Relaxed structures: YVO4

In YVO4, one V atom in 6 was replaced by Cd or Pb. All runs used one cell of 36 atoms, in which the atoms and the lattice relaxed.

Cd substituting for V in YVO4 (I41/amd), 1 in 6, spin-polarized, relaxed in r2SCAN:
{"group": "I-4m2", "cell": {"a": 7.19, "c": 19.084}, "sites": [["Cd", "2b", 0, 0, 0.5], ["O", "8i", 0, 0.1826, 0.8923], ["O", "8i", 0, 0.1834, 0.2223], ["O", "8i", 0, 0.1935, 0.5764], ["O", "8i", 0, 0.3164, 0.6937], ["O", "8i", 0, 0.318, 0.0262], ["O", "8i", 0, 0.3186, 0.3575], ["V", "2d", 0, 0.5, 0.75], ["V", "4e", 0, 0, 0.1648], ["V", "4f", 0, 0.5, 0.0849], ["Y", "2a", 0, 0, 0], ["Y", "2c", 0, 0.5, 0.25], ["Y", "4e", 0, 0, 0.3279], ["Y", "4f", 0, 0.5, 0.5824]]}

Cd substituting for V in YVO4 (I41/amd), 1 in 6, spin-polarized, relaxed in PBEsol:
{"group": "I-4m2", "cell": {"a": 7.161, "c": 18.973}, "sites": [["Cd", "2b", 0, 0, 0.5], ["O", "8i", 0, 0.1832, 0.8926], ["O", "8i", 0, 0.1843, 0.2227], ["O", "8i", 0, 0.1938, 0.5762], ["O", "8i", 0, 0.3151, 0.6938], ["O", "8i", 0, 0.3171, 0.0258], ["O", "8i", 0, 0.3178, 0.3574], ["V", "2d", 0, 0.5, 0.75], ["V", "4e", 0, 0, 0.1649], ["V", "4f", 0, 0.5, 0.0846], ["Y", "2a", 0, 0, 0], ["Y", "2c", 0, 0.5, 0.25], ["Y", "4e", 0, 0, 0.3285], ["Y", "4f", 0, 0.5, 0.5827]]}

Pb substituting for V in YVO4 (I41/amd), 1 in 6, spin-polarized, relaxed in r2SCAN:
{"group": "I-4m2", "cell": {"a": 7.165, "c": 19.299}, "sites": [["O", "8i", 0, 0.1821, 0.8917], ["O", "8i", 0, 0.1846, 0.2221], ["O", "8i", 0, 0.1948, 0.5749], ["O", "8i", 0, 0.3149, 0.6952], ["O", "8i", 0, 0.3169, 0.0263], ["O", "8i", 0, 0.3179, 0.3588], ["Pb", "2b", 0, 0, 0.5], ["V", "2d", 0, 0.5, 0.75], ["V", "4e", 0, 0, 0.1653], ["V", "4f", 0, 0.5, 0.0838], ["Y", "2a", 0, 0, 0], ["Y", "2c", 0, 0.5, 0.25], ["Y", "4e", 0, 0, 0.3283], ["Y", "4f", 0, 0.5, 0.5866]]}

Pb substituting for V in YVO4 (I41/amd), 1 in 6, spin-polarized, relaxed in PBEsol:
{"group": "I-4m2", "cell": {"a": 7.146, "c": 19.161}, "sites": [["O", "8i", 0, 0.1826, 0.8923], ["O", "8i", 0, 0.1852, 0.2222], ["O", "8i", 0, 0.195, 0.5758], ["O", "8i", 0, 0.3143, 0.6949], ["O", "8i", 0, 0.3165, 0.026], ["O", "8i", 0, 0.3175, 0.3582], ["Pb", "2b", 0, 0, 0.5], ["V", "2d", 0, 0.5, 0.75], ["V", "4e", 0, 0, 0.165], ["V", "4f", 0, 0.5, 0.084], ["Y", "2a", 0, 0, 0], ["Y", "2c", 0, 0.5, 0.25], ["Y", "4e", 0, 0, 0.328], ["Y", "4f", 0, 0.5, 0.5862]]}
